Relaxed structures: CsNaCuP

In CsNaCuP, one P atom in 8 was replaced by Si, Se or Sn. All runs used one cell of 32 atoms, in which the atoms and the lattice relaxed.

CsNaCuP (P21/m), relaxed in r2SCAN:
{"group": "P2_1/m", "cell": {"a": 6.492, "b": 5.276, "c": 6.736, "beta": 99.12}, "sites": [["Cs", "2e", 0.2207, 0.75, 0.5499], ["Cu", "2a", 0, 0, 0], ["Na", "2e", 0.4135, 0.75, 0.0825], ["P", "2e", 0.2495, 0.25, 0.1594]]}

CsNaCuP (P21/m), relaxed in PBEsol:
{"group": "P2_1/m", "cell": {"a": 6.347, "b": 5.254, "c": 6.667, "beta": 99.53}, "sites": [["Cs", "2e", 0.2183, 0.75, 0.5478], ["Cu", "2a", 0, 0, 0], ["Na", "2e", 0.4229, 0.75, 0.0886], ["P", "2e", 0.2494, 0.25, 0.171]]}

CsNaCuP (P21/m), relaxed in r2SCAN+rVV10:
{"group": "P2_1/m", "cell": {"a": 6.486, "b": 5.25, "c": 6.595, "beta": 100.02}, "sites": [["Cs", "2e", 0.2158, 0.75, 0.5516], ["Cu", "2a", 0, 0, 0], ["Na", "2e", 0.4189, 0.75, 0.091], ["P", "2e", 0.2538, 0.25, 0.1608]]}

CsNaCuP (P21/m), relaxed in r2SCANh:
{"group": "P2_1/m", "cell": {"a": 6.498, "b": 5.266, "c": 6.733, "beta": 98.9}, "sites": [["Cs", "2e", 0.2215, 0.75, 0.5509], ["Cu", "2a", 0, 0, 0], ["Na", "2e", 0.4137, 0.75, 0.0826], ["P", "2e", 0.2497, 0.25, 0.1595]]}

Si substituting for P in CsNaCuP (P21/m), 1 in 8, spin-polarized, relaxed in r2SCAN:
32
Lattice="-5.392 5.3064 -6.7226 5.392 5.3064 6.7226 8.0454 0 -6.1107" pbc="T T T"
Na 2.66 6.587 -10.152
Na 1.294 3.98 -9.063
P 0.601 6.628 -8.031
Cs 4.646 3.98 -7.712
Cu 1.343 2.658 -6.402
Cu 1.343 5.301 -6.402
Cu 1.322 7.947 -6.379
Cs -1.989 6.559 -5.154
Cs 4.758 1.361 -4.811
P 2.067 3.98 -4.758
Cs 4.758 6.599 -4.811
Si 8.735 3.98 -4.49
P 8.709 9.286 -4.487
Na 1.336 6.632 -3.747
Na 8.052 6.679 -3.43
Na 0.017 3.98 -2.657
Na 6.757 3.98 -2.228
P -0.738 1.299 -1.708
P -0.738 6.66 -1.708
Cs 3.34 3.98 -1.272
P 5.993 6.638 -1.309
Cs 3.272 9.286 -1.306
Cs 10.07 3.98 -0.865
Cu 0.019 2.611 -0.067
Cu 0.019 5.349 -0.067
Cu -0.02 7.965 -0.04
Cu 6.714 5.319 0.344
Cs 3.403 6.707 1.569
P 7.462 3.98 1.959
Na 6.728 6.634 2.975
Na 5.33 3.98 3.974
Cu 5.371 5.301 6.683

Si substituting for P in CsNaCuP (P21/m), 1 in 8, spin-polarized, relaxed in PBEsol:
32
Lattice="-5.3415 5.2681 -6.5608 5.3415 5.2681 6.5608 7.986 0 -5.9764" pbc="T T T"
Na 2.682 6.554 -9.867
P 0.533 6.574 -7.848
Cs 4.628 3.951 -7.519
Cu 1.344 2.641 -6.254
Cu 1.344 5.262 -6.254
Cu 1.311 7.893 -6.238
Cs -1.967 6.51 -5.037
Cs 4.723 1.341 -4.718
Cs 4.723 6.561 -4.718
P 2.133 3.951 -4.643
Si 8.787 3.951 -4.378
P 8.723 9.219 -4.387
Na 1.359 1.316 -3.602
Na 1.359 6.587 -3.602
Na 8.023 6.616 -3.306
Na -0.002 3.951 -2.649
Na 6.646 3.951 -2.286
Na 6.617 9.219 -2.349
P -0.801 1.295 -1.662
P -0.801 6.607 -1.662
P 5.874 6.596 -1.287
Cs 3.251 9.219 -1.266
Cs 3.317 3.951 -1.229
Cs 9.983 3.951 -0.865
Cu -0.012 2.623 -0.054
Cu -0.012 5.279 -0.054
Cu -0.015 7.9 -0.032
Cu 6.653 5.277 0.323
Cs 3.375 6.661 1.524
P 7.46 3.951 1.906
Na 5.235 3.951 3.815
Cu 5.326 5.27 6.529

Si substituting for P in CsNaCuP (P21/m), 1 in 8, spin-polarized, relaxed in r2SCAN+rVV10:
32
Lattice="-5.2109 5.28 -6.6367 5.2109 5.28 6.6367 7.9486 0 -6.1717" pbc="T T T"
Na 2.767 6.553 -10.097
P 0.675 6.594 -8.031
Cs 4.617 3.96 -7.701
Cu 1.384 2.646 -6.389
Cu 1.384 5.274 -6.389
Cu 1.365 7.907 -6.367
Cs -1.877 6.525 -5.146
Cs 4.734 1.357 -4.87
Cs 4.734 6.562 -4.87
P 2.076 3.96 -4.732
Si 8.609 3.96 -4.539
P 8.581 9.24 -4.537
Na 1.396 1.32 -3.71
Na 1.396 6.6 -3.71
Na 7.978 6.647 -3.461
Na -0.003 3.96 -2.681
Na 6.527 9.24 -2.441
Na 6.6 3.96 -2.323
P -0.71 1.293 -1.72
P -0.71 6.627 -1.72
P 5.885 6.606 -1.395
Cs 3.266 3.96 -1.271
Cs 3.203 9.24 -1.309
Cs 9.859 3.96 -0.934
Cu 0.019 2.601 -0.068
Cu 0.019 5.319 -0.068
Cu -0.018 7.924 -0.04
Cu 6.576 5.293 0.27
Cs 3.334 6.675 1.491
P 7.294 3.96 1.898
Na 5.126 3.96 3.859
Cu 5.193 5.276 6.596

Si substituting for P in CsNaCuP (P21/m), 1 in 8, spin-polarized, relaxed in r2SCANh:
32
Lattice="-5.399 5.2941 -6.7468 5.399 5.2941 6.7468 8.0307 0 -6.1125" pbc="T T T"
Na 2.643 6.567 -10.164
Na 1.274 3.971 -9.082
P 0.586 6.613 -8.049
Cs 4.623 3.971 -7.73
Cu 1.332 2.652 -6.414
Cu 1.332 5.29 -6.414
Cu 1.313 7.929 -6.392
Cs -1.988 6.542 -5.163
Cs 4.755 1.357 -4.808
P 2.061 3.971 -4.767
Cs 4.755 6.584 -4.808
Si 8.714 3.971 -4.487
P 8.693 9.265 -4.485
Na 1.332 6.617 -3.753
Na 8.042 6.668 -3.418
Na 0.011 3.971 -2.672
Na 6.752 3.971 -2.213
P -0.741 1.297 -1.716
P -0.741 6.644 -1.716
Cs 3.329 3.971 -1.281
P 5.985 6.622 -1.302
Cs 3.259 9.265 -1.311
Cs 10.061 3.971 -0.853
Cu 0.02 2.607 -0.074
Cu 0.02 5.334 -0.074
Cu -0.022 7.944 -0.039
Cu 6.712 5.306 0.355
Cs 3.411 6.693 1.583
P 7.461 3.971 1.976
Na 6.731 6.619 2.994
Na 5.337 3.971 3.993
Cu 5.377 5.291 6.708

Si substituting for P in CsNaCuP (P21/m), 1 in 8, spin-polarized, relaxed in HSE06:
32
Lattice="-5.5447 5.3357 -6.7633 5.5447 5.3357 6.7633 8.0968 0 -6.0062" pbc="T T T"
Na 2.565 6.62 -10.076
Na 1.233 4.002 -9.036
P 0.476 6.666 -7.99
Cs 4.641 4.002 -7.676
Cu 1.293 2.671 -6.368
Cu 1.293 5.332 -6.368
Cu 1.272 7.992 -6.343
Cs -2.086 6.595 -5.121
Cs 4.766 1.364 -4.713
P 2.097 4.002 -4.737
Cs 4.766 6.64 -4.713
Si 8.838 4.002 -4.388
P 8.832 9.337 -4.387
Na 1.298 6.668 -3.703
Na 8.109 6.719 -3.313
Na 0.006 4.002 -2.684
Na 6.844 4.002 -2.142
P -0.811 1.306 -1.706
P -0.811 6.698 -1.706
Cs 3.384 4.002 -1.279
Cs 3.318 9.337 -1.298
P 6.021 6.673 -1.226
Cs 10.223 4.002 -0.794
Cu 0.025 2.63 -0.086
Cu 0.025 5.373 -0.086
Cu -0.024 8.007 -0.037
Cu 6.817 5.347 0.421
Cs 3.458 6.745 1.642
P 7.637 4.002 2.029
Na 6.843 6.671 3.06
Na 5.486 4.002 4.013
Cu 5.521 5.332 6.726

Se substituting for P in CsNaCuP (P21/m), 1 in 8, relaxed in r2SCAN:
32
Lattice="-5.5079 5.2768 -6.7765 5.5079 5.2768 6.7765 7.9924 0 -5.971" pbc="T T T"
Na 2.535 6.526 -10.085
Na 1.165 3.958 -9.037
P 0.489 6.611 -8.022
Cs 4.491 3.958 -7.63
Cu 1.243 5.283 -6.387
Cu 1.242 7.911 -6.364
Cs -1.985 6.549 -5.14
P 1.98 3.958 -4.751
Cs 4.693 1.327 -4.722
Cs 4.693 6.588 -4.722
P 8.78 9.234 -4.353
Se 8.844 3.958 -4.263
Na 1.301 6.593 -3.709
Na 8.043 6.666 -3.309
Na -0.098 3.958 -2.711
Na -0.042 9.234 -2.651
Na 6.688 3.958 -2.178
P -0.78 1.319 -1.624
P -0.78 6.596 -1.624
Cs 3.25 3.958 -1.251
Cs 3.262 9.234 -1.258
P 5.997 6.581 -1.246
Cs 10.06 3.958 -0.757
Cu -0.023 2.648 -0.062
Cu -0.023 5.267 -0.062
Cu 0.009 0.006 0
Cu 0.009 7.909 0
Cu 6.75 5.281 0.413
Cu 6.75 7.909 0.389
Cs 3.523 6.643 1.636
P 7.509 3.958 2.042
Na 6.809 6.599 3.067

Se substituting for P in CsNaCuP (P21/m), 1 in 8, relaxed in PBEsol:
32
Lattice="-5.4089 5.252 -6.6051 5.4089 5.252 6.6051 7.9254 0 -5.8824" pbc="T T T"
Na 2.58 6.493 -9.825
P 0.452 6.581 -7.859
Cs 4.483 3.939 -7.476
Cu 1.256 5.258 -6.256
Cu 1.256 7.874 -6.231
Cs -1.941 6.517 -5.036
Cs 4.649 1.324 -4.656
P 2.049 3.939 -4.652
Cs 4.649 6.554 -4.656
P 8.765 9.191 -4.296
Se 8.824 3.939 -4.219
Na 1.331 1.316 -3.577
Na 1.331 6.562 -3.577
Na 7.989 6.637 -3.22
Na -0.108 3.939 -2.708
Na 6.571 9.191 -2.302
Na 6.589 3.939 -2.217
P -0.834 1.312 -1.592
P -0.834 6.566 -1.592
P 5.861 6.549 -1.254
Cs 3.226 3.939 -1.231
Cs 3.238 9.191 -1.234
Cs 9.95 3.939 -0.775
Cu -0.016 2.631 -0.06
Cu -0.016 5.247 -0.06
Cu 0.009 0.005 -0.002
Cu 0.009 7.873 -0.002
Cu 6.665 7.872 0.349
Cu 6.665 5.255 0.374
Cs 3.468 6.613 1.569
P 7.484 3.939 1.968
Na 5.355 3.939 3.952

Se substituting for P in CsNaCuP (P21/m), 1 in 8, relaxed in r2SCAN+rVV10:
32
Lattice="-5.3451 5.2479 -6.685 5.3451 5.2479 6.685 7.9027 0 -6.0096" pbc="T T T"
Na 2.628 6.492 -10.011
P 0.547 6.574 -8.007
Cs 4.461 3.936 -7.602
Cu 1.279 5.253 -6.362
Cu 1.277 7.868 -6.34
Cs -1.888 6.519 -5.117
Cs 4.663 1.323 -4.762
Cs 4.663 6.549 -4.762
P 1.993 3.936 -4.714
P 8.672 9.184 -4.383
Se 8.739 3.936 -4.293
Na 1.351 1.315 -3.664
Na 1.351 6.557 -3.664
Na 7.973 6.627 -3.326
Na -0.115 3.936 -2.725
Na 6.53 9.184 -2.351
Na 6.549 3.936 -2.268
P -0.761 1.313 -1.631
P -0.761 6.559 -1.631
P 5.893 6.546 -1.322
Cs 3.207 9.184 -1.255
Cs 3.192 3.936 -1.249
Cs 9.868 3.936 -0.82
Cu -0.021 2.634 -0.058
Cu -0.021 5.238 -0.058
Cu 0.009 0.007 0.001
Cu 0.009 7.864 0.001
Cu 6.623 5.252 0.345
Cu 6.624 7.867 0.323
Cs 3.458 6.601 1.568
P 7.359 3.936 1.985
Na 5.287 3.936 4.018

Se substituting for P in CsNaCuP (P21/m), 1 in 8, relaxed in HSE06:
32
Lattice="-5.6877 5.3262 -6.7561 5.6877 5.3262 6.7561 8.0948 0 -5.8243" pbc="T T T"
Na 2.468 6.573 -9.915
P 0.375 6.677 -7.924
Cs 4.528 3.995 -7.516
Cu 1.204 5.333 -6.306
Cu 1.207 7.987 -6.28
Cs -2.09 6.597 -5.078
P 2.015 3.995 -4.684
Cs 4.703 1.335 -4.585
Cs 4.703 6.654 -4.585
Se 9.024 3.995 -4.161
P 8.968 9.321 -4.227
Na 1.264 1.335 -3.624
Na 1.264 6.654 -3.624
Na 8.155 6.742 -3.159
Na -0.105 3.995 -2.703
Na -0.055 9.321 -2.656
Na 6.805 9.321 -2.196
Na 6.822 3.995 -2.116
P -0.871 1.332 -1.601
P -0.871 6.657 -1.601
Cs 3.347 3.995 -1.254
Cs 3.342 9.321 -1.252
P 6.063 6.638 -1.168
Cs 10.283 3.995 -0.667
Cu -0.018 2.654 -0.052
Cu -0.018 5.336 -0.052
Cu 0.005 0 -0.003
Cu 0.005 7.989 -0.003
Cu 6.894 5.328 0.476
Cu 6.892 7.983 0.45
Cs 3.598 6.718 1.678
P 7.732 3.995 2.09

Sn substituting for P in CsNaCuP (P21/m), 1 in 8, spin-polarized, relaxed in r2SCAN:
32
Lattice="-5.4006 5.3419 -6.7788 5.4006 5.3419 6.7788 8.0761 0 -6.176" pbc="T T T"
Na 2.668 6.559 -10.216
Na 1.25 4.006 -9.111
P 0.62 6.661 -8.073
Cs 4.669 4.006 -7.811
Cu 1.375 2.683 -6.451
Cu 1.375 5.33 -6.451
Cu 1.328 7.984 -6.413
Cs -1.957 6.46 -5.217
Cs 4.798 1.41 -4.838
P 2.091 4.006 -4.803
Cs 4.798 6.603 -4.838
P 8.628 9.348 -4.573
Sn 8.924 4.006 -4.434
Na 1.349 6.677 -3.792
Na 8.069 6.796 -3.437
Na 0.069 4.006 -2.675
Na 6.804 4.006 -2.143
P -0.745 1.292 -1.778
P -0.745 6.721 -1.778
Cs 3.194 9.348 -1.389
Cs 3.402 4.006 -1.268
P 6.021 6.694 -1.295
Cs 10.137 4.006 -0.752
Cu 0.016 2.576 -0.152
Cu 0.016 5.437 -0.152
Cu -0.058 8.024 -0.086
Cu 6.729 5.37 0.366
Cs 3.444 6.894 1.562
P 7.467 4.006 1.963
Na 6.75 6.677 2.987
Na 5.236 4.006 3.891
Cu 5.343 5.331 6.693

Sn substituting for P in CsNaCuP (P21/m), 1 in 8, spin-polarized, relaxed in PBEsol:
32
Lattice="-5.3649 5.2684 -6.635 5.3649 5.2684 6.635 8.0322 0 -6.0525" pbc="T T T"
Na 2.677 6.488 -9.954
P 0.547 6.564 -7.906
Cs 4.65 3.951 -7.647
Cu 1.369 2.647 -6.312
Cu 1.369 5.256 -6.312
Cu 1.322 7.882 -6.285
Cs -1.924 6.374 -5.109
Cs 4.767 1.394 -4.747
P 2.171 3.951 -4.7
Cs 4.767 6.509 -4.747
P 8.677 9.22 -4.481
Sn 9.012 3.951 -4.331
Na 1.372 1.309 -3.646
Na 1.372 6.594 -3.646
Na 8.042 6.683 -3.319
Na 0.05 3.951 -2.705
Na 6.596 9.22 -2.338
Na 6.724 3.951 -2.205
P -0.821 1.285 -1.729
P -0.821 6.618 -1.729
Cs 3.399 3.951 -1.256
P 5.912 6.608 -1.271
Cs 3.186 9.22 -1.349
Cs 10.072 3.951 -0.736
Cu -0.034 2.621 -0.156
Cu -0.034 5.282 -0.156
Cu -0.046 7.89 -0.069
Cu 6.686 5.289 0.35
Cs 3.44 6.798 1.526
P 7.487 3.951 1.929
Na 5.146 3.951 3.739
Cu 5.319 5.281 6.566

Sn substituting for P in CsNaCuP (P21/m), 1 in 8, spin-polarized, relaxed in r2SCAN+rVV10:
32
Lattice="-5.18 5.3125 -6.6884 5.18 5.3125 6.6884 7.9672 0 -6.2696" pbc="T T T"
Na 2.806 6.519 -10.169
P 0.714 6.622 -8.095
Cs 4.648 3.984 -7.822
Cu 1.427 2.671 -6.456
Cu 1.427 5.298 -6.456
Cu 1.384 7.939 -6.419
Cs -1.824 6.416 -5.221
Cs 4.775 1.411 -4.919
Cs 4.775 6.558 -4.919
P 2.101 3.984 -4.788
P 8.472 9.297 -4.649
Sn 8.783 3.984 -4.5
Na 1.418 1.324 -3.766
Na 1.418 6.645 -3.766
Na 7.986 6.762 -3.48
Na 0.058 3.984 -2.705
Na 6.465 9.297 -2.463
Na 6.623 3.984 -2.262
P -0.698 1.288 -1.791
P -0.698 6.68 -1.791
P 5.895 6.659 -1.407
Cs 3.114 9.297 -1.408
Cs 3.309 3.984 -1.273
Cs 9.89 3.984 -0.834
Cu 0.022 2.577 -0.152
Cu 0.022 5.391 -0.152
Cu -0.049 7.974 -0.084
Cu 6.564 5.343 0.269
Cs 3.356 6.866 1.467
P 7.256 3.984 1.884
Na 4.97 3.984 3.747
Cu 5.131 5.308 6.605

Sn substituting for P in CsNaCuP (P21/m), 1 in 8, spin-polarized, relaxed in r2SCANh:
32
Lattice="-5.4037 5.3287 -6.8027 5.4037 5.3287 6.8027 8.0595 0 -6.1808" pbc="T T T"
Na 2.656 6.537 -10.224
Na 1.23 3.997 -9.133
P 0.606 6.645 -8.093
Cs 4.647 3.997 -7.827
Cu 1.365 2.675 -6.466
Cu 1.365 5.318 -6.466
Cu 1.32 7.967 -6.428
Cs -1.953 6.442 -5.227
Cs 4.795 1.402 -4.837
P 2.087 3.997 -4.815
Cs 4.795 6.591 -4.837
P 8.612 9.325 -4.572
Sn 8.898 3.997 -4.435
Na 1.346 6.663 -3.799
Na 8.06 6.785 -3.421
Na 0.062 3.997 -2.695
Na 6.791 3.997 -2.132
P -0.745 1.29 -1.787
P -0.745 6.703 -1.787
Cs 3.181 9.325 -1.392
Cs 3.385 3.997 -1.28
P 6.01 6.676 -1.291
Cs 10.122 3.997 -0.744
Cu 0.017 2.576 -0.161
Cu 0.017 5.417 -0.161
Cu -0.06 8.001 -0.084
Cu 6.723 5.355 0.374
Cs 3.45 6.88 1.575
P 7.463 3.997 1.98
Na 6.75 6.659 3.004
Na 5.241 3.997 3.909
Cu 5.344 5.32 6.719

Sn substituting for P in CsNaCuP (P21/m), 1 in 8, spin-polarized, relaxed in HSE06:
32
Lattice="-5.5681 5.3702 -6.8255 5.5681 5.3702 6.8255 8.1311 0 -6.0627" pbc="T T T"
Na 2.565 6.591 -10.139
Na 1.185 4.028 -9.078
P 0.49 6.7 -8.027
Cs 4.658 4.028 -7.764
Cu 1.32 2.693 -6.413
Cu 1.32 5.362 -6.413
Cu 1.275 8.032 -6.372
Cs -2.059 6.51 -5.182
P 2.123 4.028 -4.782
Cs 4.807 1.405 -4.735
Cs 4.807 6.651 -4.735
P 8.767 9.398 -4.463
Sn 9.02 4.028 -4.339
Na 1.309 6.715 -3.743
Na 8.133 6.835 -3.314
Na 0.043 4.028 -2.72
Na 6.89 4.028 -2.049
P -0.828 1.295 -1.777
P -0.828 6.76 -1.777
Cs 3.249 9.398 -1.362
Cs 3.446 4.028 -1.286
P 6.058 6.726 -1.202
Cs 10.299 4.028 -0.68
Cu 0.017 2.601 -0.184
Cu 0.017 5.455 -0.184
Cu -0.066 8.065 -0.08
Cu 6.843 5.394 0.454
Cs 3.509 6.916 1.644
P 7.658 4.028 2.046
Na 6.877 6.711 3.082
Na 5.425 4.028 3.953
Cu 5.502 5.361 6.745
